Relaxed structures: CsRb

Biaxial strain was applied to CsRb in the (100) plane. Positive strain is tensile. Indices refer to the conventional cell of the ordered crystal (P4/mmm). On the cubic axes of the simpler crystal in which Rb and Cs aren't told apart, (100) is of the type {110}. The atoms and the rest of the lattice relaxed, so that the only stress is the imposed one.

CsRb (P4/mmm), +1% biaxial strain in the (100) plane, relaxed in PBE (ABINIT):
{"group": "P2/m", "cell": {"a": 5.283, "b": 7.42, "c": 5.357, "beta": 90.01}, "sites": [["Cs", "1a", 0, 0, 0], ["Rb", "1h", 0.5, 0.5, 0.5]]}

CsRb (P4/mmm), +2% biaxial strain in the (100) plane, relaxed in PBE (ABINIT):
{"group": "Pmmm", "cell": {"a": 5.259, "b": 5.41, "c": 7.493}, "sites": [["Cs", "1a", 0, 0, 0], ["Rb", "1h", 0.5, 0.5, 0.5]]}

CsRb (P4/mmm), +3% biaxial strain in the (100) plane, relaxed in PBE (ABINIT):
{"group": "Pmmm", "cell": {"a": 5.238, "b": 5.463, "c": 7.567}, "sites": [["Cs", "1a", 0, 0, 0], ["Rb", "1h", 0.5, 0.5, 0.5]]}

CsRb (P4/mmm), +3% biaxial strain in the (100) plane, other dimensions held, relaxed in PBE (ABINIT):
{"group": "Pmmm", "cell": {"a": 5.304, "b": 5.463, "c": 7.567}, "sites": [["Cs", "1a", 0, 0, 0], ["Rb", "1h", 0.5, 0.5, 0.5]]}
